Relaxed structures: Ta2MoGe2Si4

Films of Ta2MoGe2Si4 with (001) faces were cut to different thicknesses. Each has the bulk's composition, and bare surfaces. Indices refer to the conventional cell of the ordered crystal (C2). The in-plane lattice was held at the bulk's, and all atoms relaxed.

The (001) surface of Ta2MoGe2Si4 (C2), 6.6 Å film, relaxed in r2SCAN:
9
Lattice="4.8109 0.0031 0 -2.3642 4.1392 0 0 0 17.3842" pbc="T T F"
Ge 3.524 0.84 6.296
Si -1.197 3.453 6.512
Ta 1.129 2.124 6.607
Si 1.166 0.679 8.692
Mo -1.106 2.126 8.692
Si 1.333 3.519 8.692
Ta 0.028 4.052 10.778
Si -0.009 1.374 10.872
Ge 2.503 2.628 11.088

The (001) surface of Ta2MoGe2Si4 (C2), 6.6 Å film, relaxed in PBEsol:
9
Lattice="4.7892 0.0003 0 -2.3558 4.1246 0 0 0 17.3842" pbc="T T F"
Ge 3.519 0.807 6.307
Si -1.195 3.448 6.524
Ta 1.132 2.112 6.603
Si 1.174 0.683 8.692
Mo -1.115 2.111 8.692
Si 1.317 3.5 8.692
Ta 0.027 4.045 10.781
Si -0.004 1.363 10.86
Ge 2.472 2.64 11.077

The (001) surface of Ta2MoGe2Si4 (C2), 13.2 Å film, relaxed in r2SCAN:
18
Lattice="4.8109 0.0031 0 -2.3642 4.1392 0 0 0 23.9711" pbc="T T F"
Ge 3.587 0.894 6.239
Si -1.17 3.42 6.515
Ta 1.195 2.097 6.597
Si 1.265 3.545 8.629
Si 1.141 0.662 8.672
Mo -1.172 2.061 8.737
Si 0.014 1.328 10.836
Ge 2.407 2.819 10.859
Ta 0.01 4.14 10.885
Ge 3.634 0.67 13.112
Ta 1.19 2.074 13.086
Si -1.229 3.505 13.135
Mo -1.201 2.111 15.234
Si 1.133 0.675 15.299
Si 1.315 3.457 15.342
Ta 0.033 4.132 17.374
Si -0.03 1.423 17.456
Ge 2.576 2.664 17.732

The (001) surface of Ta2MoGe2Si4 (C2), 13.2 Å film, relaxed in PBEsol:
18
Lattice="4.7892 0.0003 0 -2.3558 4.1246 0 0 0 23.9711" pbc="T T F"
Ge 3.572 0.828 6.279
Si -1.157 3.407 6.524
Ta 1.195 2.086 6.599
Si 1.254 3.523 8.638
Si 1.144 0.666 8.677
Mo -1.167 2.059 8.74
Si 0.014 1.333 10.839
Ge 2.397 2.8 10.862
Ta 0.01 4.124 10.885
Ge 3.613 0.67 13.109
Ta 1.185 2.067 13.086
Si -1.217 3.488 13.132
Mo -1.192 2.102 15.231
Si 1.138 0.675 15.294
Si 1.3 3.444 15.333
Si -0.025 1.426 17.448
Ta 0.031 4.123 17.372
Ge 2.512 2.685 17.692

The (001) surface of Ta2MoGe2Si4 (C2), 19.8 Å film, relaxed in r2SCAN:
27
Lattice="4.8109 0.0031 0 -2.3642 4.1392 0 0 0 30.5581" pbc="T T F"
Ge 3.586 0.895 6.233
Si -1.163 3.42 6.508
Ta 1.196 2.098 6.596
Si 1.272 3.547 8.625
Si 1.147 0.66 8.665
Mo -1.166 2.063 8.737
Si 0.027 1.331 10.821
Ge 2.407 2.821 10.847
Ta 0.013 4.139 10.884
Ge 3.648 0.701 13.081
Ta 1.196 2.076 13.082
Si -1.234 3.483 13.12
Si 1.145 0.679 15.279
Mo -1.186 2.093 15.279
Si 1.249 3.484 15.279
Si -0.013 1.345 17.438
Ta 2.374 0.014 17.476
Ge 2.435 2.825 17.478
Ge 3.631 0.678 19.711
Ta 1.185 2.086 19.674
Si -1.226 3.525 19.737
Mo -1.202 2.126 21.821
Si 1.13 0.691 21.893
Si 1.316 3.471 21.933
Ta 2.393 0.003 23.962
Si -0.031 1.439 24.05
Ge 2.571 2.673 24.325

The (001) surface of Ta2MoGe2Si4 (C2), 19.8 Å film, relaxed in PBEsol:
27
Lattice="4.7892 0.0003 0 -2.3558 4.1246 0 0 0 30.5581" pbc="T T F"
Ge 3.57 0.832 6.275
Si -1.155 3.408 6.522
Ta 1.194 2.087 6.6
Si 1.26 3.525 8.637
Si 1.15 0.666 8.674
Mo -1.161 2.061 8.745
Si 0.027 1.334 10.829
Ge 2.396 2.803 10.856
Ta 0.013 4.123 10.888
Ge 3.626 0.699 13.084
Ta 1.191 2.069 13.085
Si -1.222 3.469 13.123
Si 1.146 0.68 15.279
Mo -1.181 2.086 15.279
Si 1.24 3.469 15.279
Si -0.01 1.348 17.435
Ta 2.365 0.013 17.473
Ge 2.422 2.807 17.474
Ge 3.61 0.678 19.702
Ta 1.18 2.079 19.67
Si -1.215 3.508 19.729
Mo -1.193 2.116 21.813
Si 1.136 0.691 21.884
Si 1.299 3.457 21.921
Ta 2.382 0.006 23.958
Si -0.029 1.436 24.036
Ge 2.509 2.691 24.283
